Relaxed structures: Ga2Al3Sb5

Films of Ga2Al3Sb5 with (100) faces were cut to different thicknesses. Each has the bulk's composition, and bare surfaces. Indices refer to the conventional cell of the ordered crystal (C2). On the cubic axes of the simpler crystal in which Al and Ga aren't told apart, (100) is of the type {310}. The in-plane lattice was held at the bulk's, and all atoms relaxed.

The (100) surface of Ga2Al3Sb5 (C2), 4.9 Å film, relaxed in PBEsol:
10
Lattice="6.1393 0 0 0 9.7069 0 0 0 16.8868" pbc="T T F"
Sb 1.778 5.486 6.414
Al 5.608 0.571 7.212
Sb 5.825 3.326 7.322
Ga 1.085 7.912 7.57
Sb 3.113 0 8.443
Al 3.594 4.854 8.443
Ga 1.085 1.795 9.317
Sb 5.825 6.381 9.565
Al 5.608 9.136 9.674
Sb 1.778 4.221 10.473

The (100) surface of Ga2Al3Sb5 (C2), 9.7 Å film, relaxed in PBEsol:
20
Lattice="6.1393 0 0 0 9.7069 0 0 0 21.7404" pbc="T T F"
Sb 2.015 5.286 6.651
Sb 6.121 3.265 7.225
Al 5.706 0.124 8.117
Ga 1.402 7.418 8.082
Sb 2.724 0.062 8.162
Al 4.107 4.748 8.327
Ga 1.18 2.074 9.31
Sb 5.368 6.821 9.501
Al 3.934 8.894 10.434
Sb 2.744 3.868 10.487
Sb 5.814 0.987 11.254
Al 0.865 5.667 11.306
Sb 2.298 7.74 12.239
Ga 4.25 2.78 12.43
Al 1.037 0.106 13.413
Al 2.637 4.73 13.623
Sb 5.794 4.792 13.579
Ga 4.471 7.143 13.659
Sb 3.051 1.589 14.516
Sb 5.085 9.275 15.09

The (100) surface of Ga2Al3Sb5 (C2), 14.6 Å film, relaxed in PBEsol:
30
Lattice="6.1393 0 0 0 9.7069 0 0 0 26.594" pbc="T T F"
Sb 2.103 5.239 6.622
Sb 0.057 3.234 7.274
Al 5.733 0.248 8.001
Ga 1.489 7.392 8.026
Sb 2.698 0.09 8.154
Al 4.186 4.741 8.327
Ga 1.193 2.059 9.429
Sb 5.489 6.82 9.48
Al 4.019 8.88 10.335
Sb 2.789 3.887 10.452
Sb 5.712 1.016 11.328
Al 1.101 5.806 11.278
Sb 2.603 7.782 12.296
Ga 4.212 2.916 12.43
Al 1.068 0 13.297
Sb 5.785 4.854 13.297
Ga 4.212 6.792 14.164
Sb 2.603 1.926 14.298
Al 1.101 3.902 15.316
Sb 5.712 8.692 15.266
Sb 2.789 5.821 16.142
Al 4.019 0.827 16.259
Sb 5.489 2.888 17.114
Ga 1.193 7.649 17.165
Al 4.186 4.967 18.267
Sb 2.698 9.618 18.44
Ga 1.489 2.316 18.568
Al 5.733 9.459 18.593
Sb 0.057 6.474 19.32
Sb 2.103 4.468 19.972

The (100) surface of Ga2Al3Sb5 (C2), 19.4 Å film, relaxed in PBEsol:
40
Lattice="6.1393 0 0 0 9.7069 0 0 0 31.4477" pbc="T T F"
Sb 2.121 5.255 6.602
Sb 0.075 3.246 7.256
Al 5.762 0.239 8
Ga 1.515 7.406 8.011
Sb 2.748 0.087 8.174
Al 4.204 4.758 8.315
Ga 1.22 2.063 9.401
Sb 5.526 6.826 9.471
Sb 2.794 3.905 10.432
Al 4.066 8.874 10.362
Sb 5.765 1.026 11.32
Al 1.106 5.817 11.297
Sb 2.645 7.765 12.318
Ga 4.239 2.925 12.38
Al 1.128 0.002 13.288
Sb 5.759 4.87 13.304
Sb 2.684 1.933 14.274
Ga 4.205 6.802 14.254
Al 1.155 3.893 15.235
Sb 5.746 8.723 15.24
Al 4.224 0.961 16.213
Sb 2.676 5.838 16.207
Sb 5.754 2.922 17.173
Ga 1.135 7.759 17.194
Sb 2.69 9.691 18.143
Al 4.198 4.853 18.16
Ga 1.169 1.93 19.068
Sb 5.714 6.796 19.13
Sb 2.695 3.828 20.128
Al 4.176 8.744 20.15
Sb 5.863 0.95 21.015
Al 0.996 5.687 21.086
Ga 4.29 2.791 22.047
Sb 2.456 7.735 21.977
Al 1.134 0.096 23.133
Sb 5.817 4.767 23.273
Al 2.693 4.615 23.448
Ga 4.585 7.155 23.437
Sb 3.144 1.608 24.191
Sb 5.191 9.307 24.846
